Monoclinic SrCa2PbTe4 from first principles

The starting structure is a calculated one from the Alexandria database (agm004834747).

How was it computed?
We optimised the atoms and lattice with plane-wave r2SCAN in our DFT code, keeping the symmetry. We then ran G0W0@PBEsol (VASP) on the result. For comparison we relaxed it with PBEsol (our DFT code).

Computing times, on virtual CPUs of a shared AMD EPYC server
Method | k-points | One run
r2SCAN (our DFT code) | 3×5×3 | 53 s on 1 CPU
PBEsol (our DFT code) | 3×5×3 | 27 s on 1 CPU
GLLB-SC (GPAW) | 3×5×3 | not given
r2SCAN-L (VASP) | 3×5×3 | not given
HSE06 (our DFT code) | 2×3×2 | 54 s on 1 CPU
r2SCAN50+SOC (our DFT code) | 2×3×2 | 3.2 min on 4 CPUs
G0W0@PBEsol (VASP) | 2×3×2 | not given
evGW@r2SCAN (VASP) | 2×3×2 | not given
One run is the wall time to compute the 8-atom cell from scratch, at fixed geometry with those k-points, plus any analysis of its bands, orbitals and charges, which differs between methods.

The G0W0@PBEsol gap is rough, as its basis and k-mesh aren't fully converged. Spin-orbit coupling is left out of the properties listed below, though the crystal holds Pb and Te.

What does the calculation predict?
Property | Method and value
Band gap (eV) | r2SCAN gives 2.47, G0W0@PBEsol gives 2.69, PBEsol gives 1.90
Formation energy (eV/atom) | r2SCAN gives −1.586, PBEsol gives −1.342
Volume per atom (Å³) | r2SCAN gives 34.51, PBEsol gives 33.09
Mean static permittivity | r2SCAN gives 20.1, PBEsol gives 19.0

In r2SCAN the valence edge is mainly Te p; the conduction edge is mainly Ca d and Sr d. evGW@r2SCAN tends to overestimate gaps. The self-consistent evGW@r2SCAN in the program VASP gives a band gap of 3.13 eV. r2SCAN50 typically makes a semiconductor's gap 2.2 eV too wide. The hybrid r2SCAN50+SOC in our DFT code disagrees on the band gap, giving 4.12 eV. GLLB-SC in the program GPAW disagrees on the band gap, giving 3.54 eV.

What is known of its stability?
At 0 K, r2SCAN finds no imaginary vibration at the zone centre.

Where are the atoms?
The crystal is monoclinic (P2/m). Its primitive cell in POSCAR format:
SrCa2PbTe4
1.0
7.9627 0 0.0032
0 4.5991 0
-2.6624 0 7.5375
Ca Sr Te Pb
2 1 4 1
Direct
0 0.5 0.5
0.5 0 0.5
0 0 0
0.2492 0 0.7401
0.7508 0 0.2599
0.2561 0.5 0.2613
0.7439 0.5 0.7387
0.5 0.5 0